Relaxed structures: Na2MgZrSe4

In Na2MgZrSe4, a fraction x of the Na atoms was replaced by Li. Every composition used one cell of 8 atoms with 2 of these sites, and the atoms and the lattice relaxed.

Na2MgZrSe4 (P2/m), relaxed in PBEsol (VASP):
{"group": "P2/m", "cell": {"a": 6.768, "b": 3.901, "c": 7.227, "beta": 108.12}, "sites": [["Mg", "1f", 0, 0.5, 0.5], ["Na", "1a", 0, 0, 0], ["Na", "1e", 0.5, 0.5, 0], ["Se", "2m", 0.2435, 0, 0.7165], ["Se", "2n", 0.2656, 0.5, 0.2782], ["Zr", "1g", 0.5, 0, 0.5]]}

Na2MgZrSe4 (P2/m), relaxed in TM (VASP):
{"group": "P2/m", "cell": {"a": 6.762, "b": 3.906, "c": 7.169, "beta": 108.26}, "sites": [["Mg", "1f", 0, 0.5, 0.5], ["Na", "1a", 0, 0, 0], ["Na", "1e", 0.5, 0.5, 0], ["Se", "2m", 0.2433, 0, 0.7192], ["Se", "2n", 0.2627, 0.5, 0.2748], ["Zr", "1g", 0.5, 0, 0.5]]}

Na2MgZrSe4 (P2/m), relaxed in HSE06 (VASP):
{"group": "P2/m", "cell": {"a": 6.805, "b": 3.92, "c": 7.269, "beta": 108.05}, "sites": [["Mg", "1f", 0, 0.5, 0.5], ["Na", "1a", 0, 0, 0], ["Na", "1e", 0.5, 0.5, 0], ["Se", "2m", 0.2436, 0, 0.7147], ["Se", "2n", 0.2661, 0.5, 0.279], ["Zr", "1g", 0.5, 0, 0.5]]}

NaLiMgZrSe4 (P2/m), relaxed in r2SCAN (GPAW):
{"group": "P2/m", "cell": {"a": 6.735, "b": 3.911, "c": 7.047, "beta": 108.87}, "sites": [["Li", "1a", 0, 0, 0], ["Mg", "1f", 0, 0.5, 0.5], ["Na", "1e", 0.5, 0.5, 0], ["Se", "2m", 0.2435, 0, 0.7233], ["Se", "2n", 0.2561, 0.5, 0.2676], ["Zr", "1g", 0.5, 0, 0.5]]}

NaLiMgZrSe4 (P2/m), relaxed in TM (VASP):
{"group": "P2/m", "cell": {"a": 6.673, "b": 3.877, "c": 6.96, "beta": 108.78}, "sites": [["Li", "1a", 0, 0, 0], ["Mg", "1f", 0, 0.5, 0.5], ["Na", "1e", 0.5, 0.5, 0], ["Se", "2m", 0.2419, 0, 0.7268], ["Se", "2n", 0.2531, 0.5, 0.2639], ["Zr", "1g", 0.5, 0, 0.5]]}

Li2MgZrSe4 (P2/m), relaxed in TM (VASP):
{"group": "P2/m", "cell": {"a": 6.617, "b": 3.832, "c": 6.678, "beta": 109.08}, "sites": [["Li", "1a", 0, 0, 0], ["Li", "1e", 0.5, 0.5, 0], ["Mg", "1f", 0, 0.5, 0.5], ["Se", "2m", 0.2495, 0, 0.743], ["Se", "2n", 0.2545, 0.5, 0.2509], ["Zr", "1g", 0.5, 0, 0.5]]}

Li2MgZrSe4 (P2/m), relaxed in HSE06 (VASP):
{"group": "P2/m", "cell": {"a": 6.658, "b": 3.848, "c": 6.737, "beta": 108.85}, "sites": [["Li", "1a", 0, 0, 0], ["Li", "1e", 0.5, 0.5, 0], ["Mg", "1f", 0, 0.5, 0.5], ["Se", "2m", 0.2494, 0, 0.7389], ["Se", "2n", 0.2579, 0.5, 0.2549], ["Zr", "1g", 0.5, 0, 0.5]]}
